Relaxed structures: LaInSi2

Biaxial strain was applied to LaInSi2 in the (11-20) plane. Positive strain is tensile. The atoms and the rest of the lattice relaxed, so that the only stress is the imposed one.

LaInSi2 (P-3m1), relaxed in SCAN+rVV10 (VASP):
{"group": "P-3m1", "cell": {"a": 4.288, "c": 11.735}, "sites": [["In", "2d", "1/3", "2/3", 0.4105], ["La", "2c", 0, 0, 0.1734], ["Si", "2d", "1/3", "2/3", 0.0069], ["Si", "2d", "1/3", "2/3", 0.6587]]}

LaInSi2 (P-3m1), relaxed in r2SCAN+SOC (our DFT code):
{"group": "P-3m1", "cell": {"a": 4.315, "c": 11.782}, "sites": [["In", "2d", "1/3", "2/3", 0.4111], ["La", "2c", 0, 0, 0.1732], ["Si", "2d", "1/3", "2/3", 0.0068], ["Si", "2d", "1/3", "2/3", 0.6581]]}

LaInSi2 (P-3m1), -1.5% biaxial strain in the (11-20) plane, relaxed in r2SCAN (our DFT code):
{"group": "C2/m", "cell": {"a": 7.364, "b": 4.371, "c": 11.607, "beta": 90.0}, "sites": [["In", "4i", 0.17, 0.5, 0.5892], ["La", "4i", 0.0009, 0, 0.8257], ["Si", "4i", 0.1662, 0.5, 0.9931], ["Si", "4i", 0.1664, 0.5, 0.3417]]}

LaInSi2 (P-3m1), -1.5% biaxial strain in the (11-20) plane, relaxed in PBEsol (our DFT code):
{"group": "C2/m", "cell": {"a": 7.312, "b": 4.341, "c": 11.339, "beta": 90.0}, "sites": [["In", "4i", 0.1704, 0.5, 0.5902], ["La", "4i", 0.0008, 0, 0.825], ["Si", "4i", 0.1661, 0.5, 0.3373], ["Si", "4i", 0.1667, 0.5, 0.9933]]}

LaInSi2 (P-3m1), -1.5% biaxial strain in the (11-20) plane, relaxed in r2SCAN+SOC (our DFT code):
{"group": "C2/m", "cell": {"a": 7.362, "b": 4.37, "c": 11.605, "beta": 90.0}, "sites": [["In", "4i", 0.17, 0.5, 0.5892], ["La", "4i", 0.0009, 0, 0.8257], ["Si", "4i", 0.1661, 0.5, 0.993], ["Si", "4i", 0.1665, 0.5, 0.3418]]}

LaInSi2 (P-3m1), -3% biaxial strain in the (11-20) plane, relaxed in r2SCAN (our DFT code):
{"group": "C2/m", "cell": {"a": 7.252, "b": 4.442, "c": 11.43, "beta": 90.0}, "sites": [["In", "4i", 0.1744, 0.5, 0.5895], ["La", "4i", 0.0017, 0, 0.8241], ["Si", "4i", 0.1659, 0.5, 0.9926], ["Si", "4i", 0.166, 0.5, 0.3421]]}

LaInSi2 (P-3m1), -3% biaxial strain in the (11-20) plane, relaxed in PBEsol (our DFT code):
{"group": "C2/m", "cell": {"a": 7.201, "b": 4.41, "c": 11.167, "beta": 90.0}, "sites": [["In", "4i", 0.1754, 0.5, 0.5907], ["La", "4i", 0.0017, 0, 0.8238], ["Si", "4i", 0.1649, 0.5, 0.3376], ["Si", "4i", 0.1669, 0.5, 0.993]]}

LaInSi2 (P-3m1), -3% biaxial strain in the (11-20) plane, relaxed in r2SCAN+SOC (our DFT code):
{"group": "C2/m", "cell": {"a": 7.25, "b": 4.441, "c": 11.428, "beta": 90.0}, "sites": [["In", "4i", 0.1744, 0.5, 0.5895], ["La", "4i", 0.0017, 0, 0.8241], ["Si", "4i", 0.166, 0.5, 0.9926], ["Si", "4i", 0.166, 0.5, 0.3421]]}

LaInSi2 (P-3m1), -4.5% biaxial strain in the (11-20) plane, relaxed in r2SCAN (our DFT code):
{"group": "C2/m", "cell": {"a": 7.139, "b": 4.526, "c": 11.253, "beta": 90.0}, "sites": [["In", "4i", 0.1805, 0.5, 0.5897], ["La", "4i", 0.0024, 0, 0.8223], ["Si", "4i", 0.1647, 0.5, 0.3427], ["Si", "4i", 0.1666, 0.5, 0.9919]]}

LaInSi2 (P-3m1), -4.5% biaxial strain in the (11-20) plane, relaxed in PBEsol (our DFT code):
{"group": "C2/m", "cell": {"a": 7.09, "b": 4.487, "c": 10.994, "beta": 90.0}, "sites": [["In", "4i", 0.1814, 0.5, 0.591], ["La", "4i", 0.0024, 0, 0.8225], ["Si", "4i", 0.1633, 0.5, 0.3382], ["Si", "4i", 0.1674, 0.5, 0.9926]]}

LaInSi2 (P-3m1), -4.5% biaxial strain in the (11-20) plane, relaxed in SCAN+rVV10 (VASP):
{"group": "C2/m", "cell": {"a": 7.093, "b": 4.498, "c": 11.205, "beta": 90.0}, "sites": [["In", "4i", 0.18, 0.5, 0.5885], ["La", "4i", 0.002, 0, 0.8218], ["Si", "4i", 0.1649, 0.5, 0.342], ["Si", "4i", 0.1671, 0.5, 0.9924]]}

LaInSi2 (P-3m1), -4.5% biaxial strain in the (11-20) plane, relaxed in r2SCAN+SOC (our DFT code):
{"group": "C2/m", "cell": {"a": 7.138, "b": 4.523, "c": 11.251, "beta": 90.0}, "sites": [["In", "4i", 0.1804, 0.5, 0.5898], ["La", "4i", 0.0024, 0, 0.8223], ["Si", "4i", 0.1648, 0.5, 0.3427], ["Si", "4i", 0.1666, 0.5, 0.9918]]}

LaInSi2 (P-3m1), -4.5% biaxial strain in the (11-20) plane, relaxed in HSE06 (our DFT code):
{"group": "C2/m", "cell": {"a": 7.123, "b": 4.493, "c": 11.208, "beta": 90.0}, "sites": [["In", "4i", 0.179, 0.5, 0.5898], ["La", "4i", 0.0025, 0, 0.8235], ["Si", "4i", 0.1648, 0.5, 0.3409], ["Si", "4i", 0.1669, 0.5, 0.9923]]}

LaInSi2 (P-3m1), -4.5% biaxial strain in the (11-20) plane, other dimensions held, relaxed in r2SCAN (our DFT code):
{"group": "C2/m", "cell": {"a": 7.139, "b": 4.316, "c": 11.253, "beta": 90.0}, "sites": [["In", "4i", 0.1735, 0.5, 0.5888], ["La", "4i", 0.0015, 0, 0.824], ["Si", "4i", 0.1653, 0.5, 0.3395], ["Si", "4i", 0.1666, 0.5, 0.9936]]}

LaInSi2 (P-3m1), -4.5% biaxial strain in the (11-20) plane, other dimensions held, relaxed in PBEsol (our DFT code):
{"group": "C2/m", "cell": {"a": 7.09, "b": 4.286, "c": 10.994, "beta": 90.0}, "sites": [["In", "4i", 0.1742, 0.5, 0.5899], ["La", "4i", 0.0015, 0, 0.8238], ["Si", "4i", 0.1645, 0.5, 0.3351], ["Si", "4i", 0.1671, 0.5, 0.9938]]}

LaInSi2 (P-3m1), -4.5% biaxial strain in the (11-20) plane, other dimensions held, relaxed in r2SCAN+SOC (our DFT code):
{"group": "C2/m", "cell": {"a": 7.138, "b": 4.315, "c": 11.251, "beta": 90.0}, "sites": [["In", "4i", 0.1735, 0.5, 0.5888], ["La", "4i", 0.0015, 0, 0.824], ["Si", "4i", 0.1652, 0.5, 0.3396], ["Si", "4i", 0.1666, 0.5, 0.9935]]}
